Computed properties of Zr4Nb4SiGe3 (I4mm)

Zr4Nb4SiGe3 was built from ZrTiSi (P4/nmm) by replacing 75% of the Si by Ge in an ordered pattern, then replacing Ti by Nb.

Our DFT code relaxed the cell in r2SCAN, with our DFT code's soft PAW datasets, plane waves to 500 eV, Gaussian smearing of 0.1 eV. A copy was also relaxed with the hybrid HSE06 (our DFT code), PBEsol (our DFT code) and the machine-learned potential PET-MAD-S 1.6.

Computing times, on virtual CPUs of a shared AMD EPYC server
Method | k-points | One run
r2SCAN (our DFT code) | 6×6×6 | 85 s on 1 CPU
PBEsol (our DFT code) | 6×6×6 | 46 s on 1 CPU
TM (VASP) | 6×6×6 | not given
r2SCAN+SOC (our DFT code) | 6×6×6 | 2 min on 2 CPUs
HSE06 (our DFT code) | 6×6×6 | 91 s on 8 CPUs
PET-MAD-S 1.6 | n/a | under 1 s on 1 CPU
PBEsol+DMFT (w2dynamics) | 6×6×6 | not given
One run is the wall time to compute the 12-atom cell from scratch, at fixed geometry with those k-points, plus any analysis of its bands, orbitals and charges, which differs between methods. DMFT's k-points and times are for primitive cells, which can have fewer atoms, and one run covers its bands and all the iterations of its loop.

HSE06 tends to make a metal's bands too wide and its moments too large, so a GGA is often nearer to measurement. The density of states is a broadened average over interpolated bands, and can be 20% or more from the value at the Fermi level itself.

The crystal is tetragonal (I4mm). Its primitive cell in extended XYZ format, in Å:
12
Lattice="-3.8437 3.8437 0 -3.8437 -3.8437 0 3.8437 0 7.5445" pbc="T T T"
Ge 1.922 0 5.564
Ge -1.922 0 5.564
Ge -3.844 -1.922 1.986
Si -3.844 1.922 1.962
Nb -3.844 3.836 0.014
Nb -3.844 0.008 0.014
Nb -5.758 1.922 0.014
Nb -1.93 1.922 0.014
Zr -5.765 0 2.728
Zr -1.922 0 2.728
Zr 0 1.922 4.809
Zr 0 -1.922 4.782

Property | r2SCAN | HSE06 | PBEsol | PET-MAD-S 1.6
Formation energy (eV/atom) | −0.777 | −0.830 | −0.759 | −0.755
Volume per atom (Å³) | 18.58 | 18.39 | 18.10 | 18.69
Bulk modulus (GPa) | n/a | n/a | 158 | n/a
Density of states within 0.4 eV of E_F (states/eV per atom) | 0.45 | 0.34 | 0.53 | n/a
Highest phonon at Γ (cm⁻¹) | 346 | n/a | 351 | 318

It has no band gap in r2SCAN, and the states at the Fermi level are mainly Zr d and Nb d. It has none in HSE06 either. Dynamical mean-field theory (PBEsol+DMFT in w2dynamics; U = 3 eV and J = 0.48 eV on Nb d) describes the paramagnet at 600 K. Such results depend on U and J. The paramagnet is a Fermi liquid. It has a mass enhancement of 1.0 and no large unscreened d moment.

At 0 K, r2SCAN finds no imaginary vibration at the zone centre, though PET-MAD-S 1.6 finds almost no stiffness against one strain.